Relaxed structures: CrTe

Films of CrTe with (10-10) faces were cut to different thicknesses. Each has the bulk's composition, and bare surfaces. The in-plane lattice was held at the bulk's, and all atoms relaxed.

CrTe (P63/mmc), spin-polarized, relaxed in PBE (GPAW):
{"group": "P6_3/mmc", "cell": {"a": 4.117, "c": 6.262}, "sites": [["Cr", "2a", 0, 0, 0], ["Te", "2d", "1/3", "2/3", 0.75]]}

The (10-10) surface of CrTe (P63/mmc), 3.6 Å film, spin-polarized, relaxed in PBE (GPAW):
4
Lattice="4.1166 0 0 0 6.2624 0 0 0 15.3834" pbc="T T F"
Te 0 4.697 6.606
Cr 2.058 0 7.692
Cr 2.058 3.131 7.692
Te 0 1.566 8.777

The (10-10) surface of CrTe (P63/mmc), 7.2 Å film, spin-polarized, relaxed in PBE (GPAW):
8
Lattice="4.1166 0 0 0 6.2624 0 0 0 18.9586" pbc="T T F"
Te 0 4.697 6.508
Cr 2.058 3.217 7.758
Cr 2.058 6.176 7.758
Te 0 1.566 8.731
Te 2.058 4.697 10.228
Cr 0 0.086 11.201
Cr 0 3.045 11.201
Te 2.058 1.566 12.45

The (10-10) surface of CrTe (P63/mmc), 10.7 Å film, spin-polarized, relaxed in PBE (GPAW):
12
Lattice="4.1166 0 0 0 6.2624 0 0 0 22.5338" pbc="T T F"
Te 0 4.697 6.475
Cr 2.058 3.201 7.709
Cr 2.058 6.193 7.709
Te 0 1.566 8.785
Te 2.058 4.697 10.138
Cr 0 0 11.267
Cr 0 3.131 11.267
Te 2.058 1.566 12.396
Te 0 4.697 13.748
Cr 2.058 0.07 14.824
Cr 2.058 3.061 14.824
Te 0 1.566 16.058

The (10-10) surface of CrTe (P63/mmc), 14.3 Å film, spin-polarized, relaxed in PBE (GPAW):
16
Lattice="4.1166 0 0 0 6.2624 0 0 0 26.1089" pbc="T T F"
Te 0 4.697 6.471
Cr 2.058 3.202 7.709
Cr 2.058 6.191 7.709
Te 0 1.566 8.784
Te 2.058 4.697 10.128
Cr 0 0.011 11.243
Cr 0 3.121 11.243
Te 2.058 1.566 12.448
Te 0 4.697 13.661
Cr 2.058 3.142 14.865
Cr 2.058 6.252 14.865
Te 0 1.566 15.981
Te 2.058 4.697 17.325
Cr 0 0.071 18.4
Cr 0 3.06 18.4
Te 2.058 1.566 19.638
